Tetragonal WMn4 from first principles

WMn4 was derived from WCr4 (I4/m) by replacing Cr by Mn.

The geometry is from r2SCAN (VASP, 500 eV cutoff) under symmetry constraints. Values from PBEsol (GPAW) and the machine-learned potential MACE-MPA-0 follow a separate relaxation.

Computing times, on virtual CPUs of a shared Intel Xeon server
Method | k-points | One run
r2SCAN (VASP) | 14×14×14 | not given
r2SCAN (GPAW) | 14×14×14 | 21 min on 8 CPUs
PBEsol (GPAW) | 14×14×14 | 6.9 min on 8 CPUs
MACE-MPA-0 | n/a | under 1 s on 1 CPU
One run is the wall time to compute the 5-atom cell from scratch, at fixed geometry with those k-points, plus any analysis of its bands, orbitals and charges, which differs between methods.

r2SCAN tends to overstate a metal's moments. The formation energy's elemental references include antiferromagnetic fcc Mn. The density of states is a broadened average over interpolated bands, and can be 20% or more from the value at the Fermi level itself. Bulk WMn4 was computed with parallel spins. At its relaxed geometry under PBEsol, one antiparallel start ends about 50 meV per magnetic atom higher, and no other order was tried. That test may not hold for r2SCAN, which finds much larger moments. A review of the runs doubts the formation energy from r2SCAN (VASP), as the reference from which the result counts may be unsound.

data_WMn4
_symmetry_space_group_name_H-M 'I4/m'
_symmetry_Int_Tables_number 87
_cell_length_a 6.248
_cell_length_b 6.248
_cell_length_c 3.125
_cell_angle_alpha 90
_cell_angle_beta 90
_cell_angle_gamma 90
loop_
_atom_site_label
_atom_site_fract_x
_atom_site_fract_y
_atom_site_fract_z
Mn1 0.1927 0.4008 0
W1 0 0 0

Formation energy (eV/atom): r2SCAN gives 0.352, PBEsol gives 0.117, MACE-MPA-0 gives 0.064
Spin moment per atom (μB): r2SCAN gives 1.16, PBEsol gives 0.85
Volume per atom (Å³): r2SCAN gives 12.20, PBEsol gives 11.81, MACE-MPA-0 gives 12.24
Bulk modulus (GPa): MACE-MPA-0 gives 137
Density of states at E_F (states/eV per atom): r2SCAN gives 0.97, PBEsol gives 1.28

It has no band gap in r2SCAN, and the states at the Fermi level are mainly Mn d. In GPAW, r2SCAN gives a density of states at E_F of 0.89 states/eV per atom.

At 0 K, MACE-MPA-0 finds no imaginary vibration in a supercell of 40 atoms. In r2SCAN it is unstable against its elements.